Cubic Mn8Ru4Si3Ge from first principles

Mn8Ru4Si3Ge was modelled from Mn2RuSi (F-43m) by replacing 25% of the Si by Ge in an ordered pattern.

How was it computed?
Structure relaxed by PBEsol in the program GPAW. Relaxed separately: the machine-learned potential SevenNet-l3i5.

Computing times, on virtual CPUs of a shared server
Method | k-points | One run
PBEsol (GPAW) | 6×6×6 | 4.6 min on 8 CPUs
SevenNet-l3i5 | n/a | 1.5 s on 1 CPU
One run is the wall time to compute the 16-atom cell from scratch, at fixed geometry with those k-points, plus any analysis of its bands, orbitals and charges, which differs between methods.

The formation energy's elemental references include antiferromagnetic fcc Mn. The spins were started parallel, and another order may lie lower. The k-mesh alone can make changes of about 3% in the density of states, so its trend here is hardly resolved.

Where are the atoms?
The crystal is cubic (P-43m). Its primitive cell in fractional coordinates:
a, b, c = 5.752, 5.752, 5.752 Å; α, β, γ = 90°, 90°, 90°
Ge 0.25 0.25 0.25
Si 0.25 0.75 0.75
Si 0.75 0.25 0.75
Si 0.75 0.75 0.25
Mn 0.9983 0.9983 0.9983
Mn 0.9983 0.5017 0.5017
Mn 0.5017 0.9983 0.5017
Mn 0.5017 0.5017 0.9983
Mn 0.75 0.75 0.75
Mn 0.75 0.25 0.25
Mn 0.25 0.75 0.25
Mn 0.25 0.25 0.75
Ru 0.5025 0.5025 0.5025
Ru 0.5025 0.9975 0.9975
Ru 0.9975 0.5025 0.9975
Ru 0.9975 0.9975 0.5025

What does the calculation predict?
Property | Method and value
Formation energy (eV/atom) | SevenNet-l3i5 gives −0.355
Volume per atom (Å³) | SevenNet-l3i5 gives 12.35
Bulk modulus (GPa) | SevenNet-l3i5 gives 219

What is known of its stability?
At 0 K, SevenNet-l3i5 finds no imaginary vibration at the zone centre.